Relaxed structures: TaGe2

Films of TaGe2 with (0001) faces were cut to different thicknesses. Each has the bulk's composition, and bare surfaces. The in-plane lattice was held at the bulk's, and all atoms relaxed.

The (0001) surface of TaGe2 (P6222), 13.5 Å film, relaxed in PBEsol (Quantum ESPRESSO):
18
Lattice="4.9376 0 0 -2.4688 4.2761 0 0 0 24.2318" pbc="T T F"
Ge 0.077 1.521 6.29
Ge 2.392 2.755 6.29
Ta 2.469 0 6.622
Ge 3.774 0.721 8.689
Ge -1.305 3.555 8.689
Ta 1.234 2.138 8.779
Ge 1.226 0.687 10.98
Ta -1.234 2.138 10.991
Ge 1.243 3.589 10.98
Ta 2.469 0 13.24
Ge -0.018 1.405 13.252
Ge 2.487 2.871 13.252
Ge 3.731 0.648 15.543
Ta 1.234 2.138 15.453
Ge -1.263 3.628 15.543
Ta -1.234 2.138 17.609
Ge 1.279 0.827 17.942
Ge 1.19 3.449 17.942
